Relaxed structures: Pt4NiCu5

Films of Pt4NiCu5 were cut with (100) or (110) faces. Each has the bulk's composition, and bare surfaces. Indices refer to the conventional cell of the ordered crystal (C2/m). The in-plane lattice was held at the bulk's, and all atoms relaxed.

The (100) surface of Pt4NiCu5 (C2/m), 13.0 Å film, spin-polarized, relaxed in PBEsol:
20
Lattice="3.7674 0 0 0 5.229 0 0 0 24.6973" pbc="T T F"
Pt 1.884 1.432 6.62
Cu 1.884 4.114 6.612
Cu 0 0.176 7.753
Pt 0 2.853 7.813
Ni 1.884 1.594 9.109
Cu 1.884 4.189 9.105
Pt 0 0.304 10.328
Cu 0 2.967 10.379
Pt 1.884 1.701 11.664
Cu 1.884 4.311 11.681
Cu 0 0.452 13.016
Pt 0 3.062 13.033
Cu 1.884 1.796 14.319
Pt 1.884 4.459 14.369
Cu 0 0.574 15.592
Ni 0 3.17 15.589
Pt 1.884 1.911 16.885
Cu 1.884 4.588 16.945
Cu 0 0.65 18.085
Pt 0 3.332 18.077

The (110) surface of Pt4NiCu5 (C2/m), 10.9 Å film, spin-polarized, relaxed in PBEsol:
30
Lattice="5.229 0 0 -1.5879 6.7829 0 0 0 23.1684" pbc="T T F"
Pt 2.394 6.144 6.645
Cu -0.184 6.122 6.69
Pt -0.122 3.528 7.264
Cu 2.483 3.604 7.287
Ni 0.063 1.078 7.947
Cu 2.652 1.14 7.898
Cu 1.134 5.333 8.717
Pt 3.759 5.336 8.734
Pt 1.276 2.745 9.415
Cu 3.847 2.806 9.408
Cu 1.409 0.327 10.125
Pt 3.969 0.394 10.109
Pt -0.104 4.562 10.891
Cu 2.499 4.572 10.886
Ni 0 2.092 11.584
Cu 2.614 2.092 11.584
Pt -1.484 6.406 12.277
Cu 1.142 6.396 12.282
Cu 3.82 3.858 13.043
Pt 1.26 3.79 13.06
Cu 1.382 1.379 13.761
Pt 3.953 1.44 13.753
Pt -0.118 5.632 14.434
Cu 2.507 5.635 14.452
Ni -0.064 3.106 15.221
Cu 2.577 3.045 15.271
Cu 2.746 0.581 15.882
Pt 0.122 0.657 15.904
Pt 1.247 4.823 16.523
Cu 3.825 4.845 16.479
